Relaxed structures: RuAl2

Biaxial strain was applied to RuAl2 in the (001) plane. Positive strain is tensile. The atoms and the rest of the lattice relaxed, so that the only stress is the imposed one.

RuAl2 (Fddd), relaxed in optB86b-vdW (VASP):
{"group": "Fddd", "origin": 2, "cell": {"a": 4.718, "b": 8.021, "c": 8.804}, "sites": [["Al", "16f", 0.125, 0.296, 0.125], ["Ru", "8b", 0.125, 0.125, 0.625]]}

RuAl2 (Fddd), -2% biaxial strain in the (001) plane, relaxed in r2SCAN (our DFT code):
{"group": "Fddd", "origin": 2, "cell": {"a": 4.612, "b": 7.82, "c": 8.87}, "sites": [["Al", "16f", 0.125, 0.2948, 0.125], ["Ru", "8b", 0.125, 0.125, 0.625]]}

RuAl2 (Fddd), -2% biaxial strain in the (001) plane, relaxed in PBEsol (our DFT code):
{"group": "Fddd", "origin": 2, "cell": {"a": 4.607, "b": 7.816, "c": 8.861}, "sites": [["Al", "16f", 0.125, 0.2949, 0.125], ["Ru", "8b", 0.125, 0.125, 0.625]]}

RuAl2 (Fddd), -2% biaxial strain in the (001) plane, relaxed in optB86b-vdW (VASP):
{"group": "Fddd", "origin": 2, "cell": {"a": 4.624, "b": 7.86, "c": 8.897}, "sites": [["Al", "16f", 0.125, 0.2948, 0.125], ["Ru", "8b", 0.125, 0.125, 0.625]]}

RuAl2 (Fddd), -2% biaxial strain in the (001) plane, relaxed in HSE06 (our DFT code):
{"group": "Fddd", "origin": 2, "cell": {"a": 4.598, "b": 7.806, "c": 8.839}, "sites": [["Al", "16f", 0.125, 0.2952, 0.125], ["Ru", "8b", 0.125, 0.125, 0.625]]}

RuAl2 (Fddd), -1% biaxial strain in the (001) plane, relaxed in r2SCAN (our DFT code):
{"group": "Fddd", "origin": 2, "cell": {"a": 4.659, "b": 7.9, "c": 8.826}, "sites": [["Al", "16f", 0.125, 0.2954, 0.125], ["Ru", "8b", 0.125, 0.125, 0.625]]}

RuAl2 (Fddd), -1% biaxial strain in the (001) plane, relaxed in PBEsol (our DFT code):
{"group": "Fddd", "origin": 2, "cell": {"a": 4.654, "b": 7.896, "c": 8.814}, "sites": [["Al", "16f", 0.125, 0.2954, 0.125], ["Ru", "8b", 0.125, 0.125, 0.625]]}

RuAl2 (Fddd), -1% biaxial strain in the (001) plane, relaxed in optB86b-vdW (VASP):
{"group": "Fddd", "origin": 2, "cell": {"a": 4.671, "b": 7.941, "c": 8.85}, "sites": [["Al", "16f", 0.125, 0.2953, 0.125], ["Ru", "8b", 0.125, 0.125, 0.625]]}

RuAl2 (Fddd), -1% biaxial strain in the (001) plane, relaxed in HSE06 (our DFT code):
{"group": "Fddd", "origin": 2, "cell": {"a": 4.645, "b": 7.886, "c": 8.794}, "sites": [["Al", "16f", 0.125, 0.2958, 0.125], ["Ru", "8b", 0.125, 0.125, 0.625]]}

RuAl2 (Fddd), +1% biaxial strain in the (001) plane, relaxed in r2SCAN (our DFT code):
{"group": "Fddd", "origin": 2, "cell": {"a": 4.754, "b": 8.059, "c": 8.741}, "sites": [["Al", "16f", 0.125, 0.2967, 0.125], ["Ru", "8b", 0.125, 0.125, 0.625]]}

RuAl2 (Fddd), +1% biaxial strain in the (001) plane, relaxed in PBEsol (our DFT code):
{"group": "Fddd", "origin": 2, "cell": {"a": 4.748, "b": 8.055, "c": 8.726}, "sites": [["Al", "16f", 0.125, 0.2968, 0.125], ["Ru", "8b", 0.125, 0.125, 0.625]]}

RuAl2 (Fddd), +1% biaxial strain in the (001) plane, relaxed in optB86b-vdW (VASP):
{"group": "Fddd", "origin": 2, "cell": {"a": 4.765, "b": 8.101, "c": 8.76}, "sites": [["Al", "16f", 0.125, 0.2967, 0.125], ["Ru", "8b", 0.125, 0.125, 0.625]]}

RuAl2 (Fddd), +1% biaxial strain in the (001) plane, relaxed in HSE06 (our DFT code):
{"group": "Fddd", "origin": 2, "cell": {"a": 4.739, "b": 8.045, "c": 8.706}, "sites": [["Al", "16f", 0.125, 0.2973, 0.125], ["Ru", "8b", 0.125, 0.125, 0.625]]}

RuAl2 (Fddd), +2% biaxial strain in the (001) plane, relaxed in r2SCAN (our DFT code):
{"group": "Fddd", "origin": 2, "cell": {"a": 4.801, "b": 8.139, "c": 8.699}, "sites": [["Al", "16f", 0.125, 0.2975, 0.125], ["Ru", "8b", 0.125, 0.125, 0.625]]}

RuAl2 (Fddd), +2% biaxial strain in the (001) plane, relaxed in PBEsol (our DFT code):
{"group": "Fddd", "origin": 2, "cell": {"a": 4.795, "b": 8.135, "c": 8.683}, "sites": [["Al", "16f", 0.125, 0.2976, 0.125], ["Ru", "8b", 0.125, 0.125, 0.625]]}

RuAl2 (Fddd), +2% biaxial strain in the (001) plane, relaxed in optB86b-vdW (VASP):
{"group": "Fddd", "origin": 2, "cell": {"a": 4.812, "b": 8.181, "c": 8.716}, "sites": [["Al", "16f", 0.125, 0.2975, 0.125], ["Ru", "8b", 0.125, 0.125, 0.625]]}

RuAl2 (Fddd), +2% biaxial strain in the (001) plane, relaxed in HSE06 (our DFT code):
{"group": "Fddd", "origin": 2, "cell": {"a": 4.786, "b": 8.125, "c": 8.663}, "sites": [["Al", "16f", 0.125, 0.2981, 0.125], ["Ru", "8b", 0.125, 0.125, 0.625]]}

RuAl2 (Fddd), +2% biaxial strain in the (001) plane, other dimensions held, relaxed in r2SCAN (our DFT code):
{"group": "Fddd", "origin": 2, "cell": {"a": 4.801, "b": 8.139, "c": 8.783}, "sites": [["Al", "16f", 0.125, 0.2973, 0.125], ["Ru", "8b", 0.125, 0.125, 0.625]]}

RuAl2 (Fddd), +2% biaxial strain in the (001) plane, other dimensions held, relaxed in PBEsol (our DFT code):
{"group": "Fddd", "origin": 2, "cell": {"a": 4.795, "b": 8.135, "c": 8.77}, "sites": [["Al", "16f", 0.125, 0.2974, 0.125], ["Ru", "8b", 0.125, 0.125, 0.625]]}

RuAl2 (Fddd), +2% biaxial strain in the (001) plane, other dimensions held, relaxed in optB86b-vdW (VASP):
{"group": "Fddd", "origin": 2, "cell": {"a": 4.812, "b": 8.181, "c": 8.804}, "sites": [["Al", "16f", 0.125, 0.2973, 0.125], ["Ru", "8b", 0.125, 0.125, 0.625]]}

RuAl2 (Fddd), +2% biaxial strain in the (001) plane, other dimensions held, relaxed in HSE06 (our DFT code):
{"group": "Fddd", "origin": 2, "cell": {"a": 4.786, "b": 8.125, "c": 8.75}, "sites": [["Al", "16f", 0.125, 0.2979, 0.125], ["Ru", "8b", 0.125, 0.125, 0.625]]}
